Relaxed structures: Co2PtNi

Biaxial strain was applied to Co2PtNi in the (001) plane. Positive strain is tensile. Indices refer to the conventional cell of the ordered crystal (C2/m). The atoms and the rest of the lattice relaxed, so that the only stress is the imposed one.

Co2PtNi (C2/m), +1.2% biaxial strain in the (001) plane, spin-polarized, relaxed in PBEsol (VASP):
{"group": "C2/m", "cell": {"a": 8.536, "b": 2.624, "c": 4.326, "beta": 101.34}, "sites": [["Co", "4i", 0.2476, 0.5, 0.2372], ["Ni", "2a", 0, 0, 0], ["Pt", "2d", 0, 0.5, 0.5]]}

Co2PtNi (C2/m), +2.4% biaxial strain in the (001) plane, spin-polarized, relaxed in PBEsol (VASP):
{"group": "C2/m", "cell": {"a": 8.638, "b": 2.655, "c": 4.287, "beta": 102.24}, "sites": [["Co", "4i", 0.2472, 0.5, 0.2384], ["Ni", "2a", 0, 0, 0], ["Pt", "2d", 0, 0.5, 0.5]]}

Co2PtNi (C2/m), +3.6% biaxial strain in the (001) plane, spin-polarized, relaxed in PBEsol (VASP):
{"group": "C2/m", "cell": {"a": 8.74, "b": 2.686, "c": 4.249, "beta": 103.29}, "sites": [["Co", "4i", 0.2467, 0.5, 0.2395], ["Ni", "2a", 0, 0, 0], ["Pt", "2d", 0, 0.5, 0.5]]}

Co2PtNi (C2/m), +3.6% biaxial strain in the (001) plane, other dimensions held, spin-polarized, relaxed in PBEsol (VASP):
{"group": "C2/m", "cell": {"a": 8.739, "b": 2.686, "c": 4.372, "beta": 100.93}, "sites": [["Co", "4i", 0.2486, 0.5, 0.2381], ["Ni", "2a", 0, 0, 0], ["Pt", "2d", 0, 0.5, 0.5]]}
